Relaxed structures: HgZnSe2

Biaxial strain was applied to HgZnSe2 in the (10-10) plane. Positive strain is tensile. The atoms and the rest of the lattice relaxed, so that the only stress is the imposed one.

HgZnSe2 (P3m1), relaxed in TPSS (VASP):
{"group": "P3m1", "cell": {"a": 4.203, "c": 6.968}, "sites": [["Hg", "1c", "2/3", "1/3", 0.0096], ["Se", "1a", 0, 0, 0.8511], ["Se", "1c", "2/3", "1/3", 0.3923], ["Zn", "1a", 0, 0, 0.497]]}

HgZnSe2 (P3m1), relaxed in LDA (CP2K):
{"group": "P3m1", "cell": {"a": 4.102, "c": 6.818}, "sites": [["Hg", "1c", "2/3", "1/3", 0.01], ["Se", "1a", 0, 0, 0.8515], ["Se", "1c", "2/3", "1/3", 0.3919], ["Zn", "1a", 0, 0, 0.4965]]}

HgZnSe2 (P3m1), -1.6% biaxial strain in the (10-10) plane, relaxed in r2SCAN (VASP):
{"group": "Cm", "cell": {"a": 7.341, "b": 4.098, "c": 6.819, "beta": 90.09}, "sites": [["Hg", "2a", 0.3312, 0, 0.9911], ["Se", "2a", 0.1595, 0.5, 0.1481], ["Se", "2a", 0.3394, 0, 0.6062], ["Zn", "2a", 0.1698, 0.5, 0.5047]]}

HgZnSe2 (P3m1), -1.6% biaxial strain in the (10-10) plane, relaxed in PBEsol (VASP):
{"group": "Cm", "cell": {"a": 7.306, "b": 4.079, "c": 6.767, "beta": 90.07}, "sites": [["Hg", "2a", 0.3315, 0, 0.9919], ["Se", "2a", 0.1597, 0.5, 0.1468], ["Se", "2a", 0.3393, 0, 0.6061], ["Zn", "2a", 0.1695, 0.5, 0.5052]]}

HgZnSe2 (P3m1), -1.6% biaxial strain in the (10-10) plane, relaxed in PBE (GPAW):
{"group": "Cm", "cell": {"a": 7.43, "b": 4.152, "c": 6.887, "beta": 90.08}, "sites": [["Hg", "2a", 0.3321, 0, 0.9924], ["Se", "2a", 0.1605, 0.5, 0.147], ["Se", "2a", 0.3384, 0, 0.6063], ["Zn", "2a", 0.169, 0.5, 0.5042]]}

HgZnSe2 (P3m1), -1.6% biaxial strain in the (10-10) plane, relaxed in TPSS (VASP):
{"group": "Cm", "cell": {"a": 7.408, "b": 4.136, "c": 6.857, "beta": 90.07}, "sites": [["Hg", "2a", 0.3316, 0, 0.992], ["Se", "2a", 0.1598, 0.5, 0.1476], ["Se", "2a", 0.3391, 0, 0.6056], ["Zn", "2a", 0.1695, 0.5, 0.5049]]}

HgZnSe2 (P3m1), -1.6% biaxial strain in the (10-10) plane, relaxed in LDA (CP2K):
{"group": "Cm", "cell": {"a": 7.232, "b": 4.036, "c": 6.709, "beta": 90.07}, "sites": [["Hg", "2a", 0.3319, 0, 0.9916], ["Se", "2a", 0.1599, 0.5, 0.1471], ["Se", "2a", 0.3391, 0, 0.6059], ["Zn", "2a", 0.1691, 0.5, 0.5054]]}

HgZnSe2 (P3m1), -0.8% biaxial strain in the (10-10) plane, relaxed in r2SCAN (VASP):
{"group": "Cm", "cell": {"a": 7.277, "b": 4.132, "c": 6.875, "beta": 90.04}, "sites": [["Hg", "2a", 0.3322, 0, 0.9903], ["Se", "2a", 0.163, 0.5, 0.1487], ["Se", "2a", 0.3365, 0, 0.6071], ["Zn", "2a", 0.1684, 0.5, 0.5039]]}

HgZnSe2 (P3m1), -0.8% biaxial strain in the (10-10) plane, relaxed in PBEsol (VASP):
{"group": "Cm", "cell": {"a": 7.243, "b": 4.112, "c": 6.822, "beta": 90.03}, "sites": [["Hg", "2a", 0.3328, 0, 0.9911], ["Se", "2a", 0.1634, 0.5, 0.1475], ["Se", "2a", 0.3361, 0, 0.6072], ["Zn", "2a", 0.1678, 0.5, 0.5042]]}

HgZnSe2 (P3m1), -0.8% biaxial strain in the (10-10) plane, relaxed in PBE (GPAW):
{"group": "Cm", "cell": {"a": 7.369, "b": 4.186, "c": 6.943, "beta": 90.04}, "sites": [["Hg", "2a", 0.3329, 0, 0.9917], ["Se", "2a", 0.1637, 0.5, 0.1477], ["Se", "2a", 0.3357, 0, 0.6073], ["Zn", "2a", 0.1677, 0.5, 0.5033]]}

HgZnSe2 (P3m1), -0.8% biaxial strain in the (10-10) plane, relaxed in TPSS (VASP):
{"group": "Cm", "cell": {"a": 7.344, "b": 4.169, "c": 6.913, "beta": 90.04}, "sites": [["Hg", "2a", 0.3326, 0, 0.9912], ["Se", "2a", 0.1633, 0.5, 0.1483], ["Se", "2a", 0.3361, 0, 0.6066], ["Zn", "2a", 0.168, 0.5, 0.5039]]}

HgZnSe2 (P3m1), -0.8% biaxial strain in the (10-10) plane, relaxed in LDA (CP2K):
{"group": "Cm", "cell": {"a": 7.168, "b": 4.069, "c": 6.763, "beta": 90.03}, "sites": [["Hg", "2a", 0.3328, 0, 0.9908], ["Se", "2a", 0.1634, 0.5, 0.1478], ["Se", "2a", 0.3361, 0, 0.607], ["Zn", "2a", 0.1677, 0.5, 0.5044]]}

HgZnSe2 (P3m1), +0.8% biaxial strain in the (10-10) plane, relaxed in r2SCAN (VASP):
{"group": "Cm", "cell": {"a": 7.154, "b": 4.198, "c": 6.986, "beta": 90.03}, "sites": [["Hg", "2a", 0.1646, 0.5, 0.989], ["Se", "2a", 0.1704, 0.5, 0.6093], ["Se", "2a", 0.3291, 0, 0.1501], ["Zn", "2a", 0.3359, 0, 0.5016]]}

HgZnSe2 (P3m1), +0.8% biaxial strain in the (10-10) plane, relaxed in PBEsol (VASP):
{"group": "Cm", "cell": {"a": 7.117, "b": 4.178, "c": 6.932, "beta": 90.03}, "sites": [["Hg", "2a", 0.1663, 0.5, 0.9896], ["Se", "2a", 0.1692, 0.5, 0.6092], ["Se", "2a", 0.3302, 0, 0.1488], ["Zn", "2a", 0.3343, 0, 0.5024]]}

HgZnSe2 (P3m1), +0.8% biaxial strain in the (10-10) plane, relaxed in PBE (GPAW):
{"group": "Cm", "cell": {"a": 7.25, "b": 4.253, "c": 7.055, "beta": 90.03}, "sites": [["Hg", "2a", 0.166, 0.5, 0.9904], ["Se", "2a", 0.1692, 0.5, 0.6091], ["Se", "2a", 0.3302, 0, 0.1489], ["Zn", "2a", 0.3346, 0, 0.5016]]}

HgZnSe2 (P3m1), +0.8% biaxial strain in the (10-10) plane, relaxed in TPSS (VASP):
{"group": "Cm", "cell": {"a": 7.217, "b": 4.237, "c": 7.024, "beta": 90.02}, "sites": [["Hg", "2a", 0.1659, 0.5, 0.9898], ["Se", "2a", 0.1694, 0.5, 0.6087], ["Se", "2a", 0.3299, 0, 0.1496], ["Zn", "2a", 0.3347, 0, 0.502]]}

HgZnSe2 (P3m1), +0.8% biaxial strain in the (10-10) plane, relaxed in LDA (CP2K):
{"group": "Cm", "cell": {"a": 7.042, "b": 4.135, "c": 6.872, "beta": 90.02}, "sites": [["Hg", "2a", 0.3342, 0, 0.0108], ["Se", "2a", 0.1703, 0.5, 0.8509], ["Se", "2a", 0.3303, 0, 0.3909], ["Zn", "2a", 0.1653, 0.5, 0.4974]]}

HgZnSe2 (P3m1), +1.6% biaxial strain in the (10-10) plane, relaxed in r2SCAN (VASP):
{"group": "Cm", "cell": {"a": 7.099, "b": 4.232, "c": 7.041, "beta": 90.03}, "sites": [["Hg", "2a", 0.1651, 0.5, 0.9884], ["Se", "2a", 0.1721, 0.5, 0.6102], ["Se", "2a", 0.3268, 0, 0.1507], ["Zn", "2a", 0.336, 0, 0.5007]]}

HgZnSe2 (P3m1), +1.6% biaxial strain in the (10-10) plane, relaxed in PBEsol (VASP):
{"group": "Cm", "cell": {"a": 7.059, "b": 4.211, "c": 6.987, "beta": 90.05}, "sites": [["Hg", "2a", 0.3339, 0, 0.011], ["Se", "2a", 0.1727, 0.5, 0.8507], ["Se", "2a", 0.3284, 0, 0.3898], ["Zn", "2a", 0.165, 0.5, 0.4985]]}

HgZnSe2 (P3m1), +1.6% biaxial strain in the (10-10) plane, relaxed in PBE (GPAW):
{"group": "Cm", "cell": {"a": 7.195, "b": 4.287, "c": 7.111, "beta": 90.07}, "sites": [["Hg", "2a", 0.1661, 0.5, 0.9899], ["Se", "2a", 0.1711, 0.5, 0.6099], ["Se", "2a", 0.3277, 0, 0.1494], ["Zn", "2a", 0.3351, 0, 0.5008]]}

HgZnSe2 (P3m1), +1.6% biaxial strain in the (10-10) plane, relaxed in TPSS (VASP):
{"group": "Cm", "cell": {"a": 7.159, "b": 4.27, "c": 7.08, "beta": 90.04}, "sites": [["Hg", "2a", 0.1661, 0.5, 0.9891], ["Se", "2a", 0.1714, 0.5, 0.6096], ["Se", "2a", 0.3273, 0, 0.1502], ["Zn", "2a", 0.3352, 0, 0.5011]]}

HgZnSe2 (P3m1), +1.6% biaxial strain in the (10-10) plane, relaxed in LDA (CP2K):
{"group": "Cm", "cell": {"a": 6.984, "b": 4.168, "c": 6.927, "beta": 90.03}, "sites": [["Hg", "2a", 0.1661, 0.5, 0.9886], ["Se", "2a", 0.1717, 0.5, 0.6101], ["Se", "2a", 0.3271, 0, 0.1497], ["Zn", "2a", 0.335, 0, 0.5017]]}

HgZnSe2 (P3m1), +1.6% biaxial strain in the (10-10) plane, other dimensions held, relaxed in r2SCAN (VASP):
{"group": "Cm", "cell": {"a": 7.214, "b": 4.232, "c": 7.041, "beta": 90.0}, "sites": [["Hg", "2a", 0.1649, 0.5, 0.0101], ["Se", "2a", 0.1699, 0.5, 0.3904], ["Se", "2a", 0.3294, 0, 0.8505], ["Zn", "2a", 0.3358, 0, 0.4989]]}

HgZnSe2 (P3m1), +1.6% biaxial strain in the (10-10) plane, other dimensions held, relaxed in PBEsol (VASP):
{"group": "Cm", "cell": {"a": 7.179, "b": 4.211, "c": 6.987, "beta": 90.0}, "sites": [["Hg", "2a", 0.1665, 0.5, 0.0095], ["Se", "2a", 0.1688, 0.5, 0.3903], ["Se", "2a", 0.3305, 0, 0.852], ["Zn", "2a", 0.3341, 0, 0.4982]]}

HgZnSe2 (P3m1), +1.6% biaxial strain in the (10-10) plane, other dimensions held, relaxed in PBE (GPAW):
{"group": "Cm", "cell": {"a": 7.309, "b": 4.287, "c": 7.111, "beta": 90.0}, "sites": [["Hg", "2a", 0.1665, 0.5, 0.0088], ["Se", "2a", 0.1687, 0.5, 0.3905], ["Se", "2a", 0.3306, 0, 0.8517], ["Zn", "2a", 0.3342, 0, 0.499]]}

HgZnSe2 (P3m1), +1.6% biaxial strain in the (10-10) plane, other dimensions held, relaxed in TPSS (VASP):
{"group": "Cm", "cell": {"a": 7.28, "b": 4.27, "c": 7.08, "beta": 90.0}, "sites": [["Hg", "2a", 0.3341, 0, 0.9907], ["Se", "2a", 0.1699, 0.5, 0.1489], ["Se", "2a", 0.3308, 0, 0.6091], ["Zn", "2a", 0.1652, 0.5, 0.5013]]}

HgZnSe2 (P3m1), +1.6% biaxial strain in the (10-10) plane, other dimensions held, relaxed in LDA (CP2K):
{"group": "Cm", "cell": {"a": 7.105, "b": 4.168, "c": 6.927, "beta": 90.0}, "sites": [["Hg", "2a", 0.1666, 0.5, 0.0099], ["Se", "2a", 0.1688, 0.5, 0.3905], ["Se", "2a", 0.3306, 0, 0.8517], ["Zn", "2a", 0.334, 0, 0.498]]}
